Relaxed structures: TiMoC

In TiMoC, every C atom was replaced by N, Si or Ge. Each began in the structure of TiMoC, and the atoms and the lattice relaxed within its symmetry.

TiMoC (R3m), relaxed in LDA (SIESTA):
{"group": "R3m", "cell": {"a": 3.001, "c": 14.116}, "sites": [["C", "3a", 0, 0, 0.4999], ["Mo", "3a", 0, 0, 0.2487], ["Ti", "3a", 0, 0, 0.7514]]}

TiMoGe (R3m), unstable to distortion according to a learned potential, relaxed in r2SCAN (VASP):
{"group": "R3m", "cell": {"a": 4.21, "c": 10.315}, "sites": [["Ge", "3a", 0, 0, 0.5], ["Mo", "3a", 0, 0, 0.7499], ["Ti", "3a", 0, 0, 0.2501]]}

TiMoGe (R3m), unstable to distortion according to a learned potential, relaxed in LDA (SIESTA):
{"group": "R3m", "cell": {"a": 4.109, "c": 10.41}, "sites": [["Ge", "3a", 0, 0, 0.5004], ["Mo", "3a", 0, 0, 0.2541], ["Ti", "3a", 0, 0, 0.7455]]}

TiMoN (R3m), held on the lattice of TiMoC, relaxed in PBE (VASP):
{"group": "R3m", "cell": {"a": 3.05, "c": 14.3}, "sites": [["Mo", "3a", 0, 0, 0.7508], ["N", "3a", 0, 0, 0.5017], ["Ti", "3a", 0, 0, 0.2475]]}

TiMoN (R3m), held on the lattice of TiMoC, relaxed in LDA (SIESTA):
{"group": "R3m", "cell": {"a": 3.001, "c": 14.115}, "sites": [["Mo", "3a", 0, 0, 0.2496], ["N", "3a", 0, 0, 0.4983], ["Ti", "3a", 0, 0, 0.7521]]}
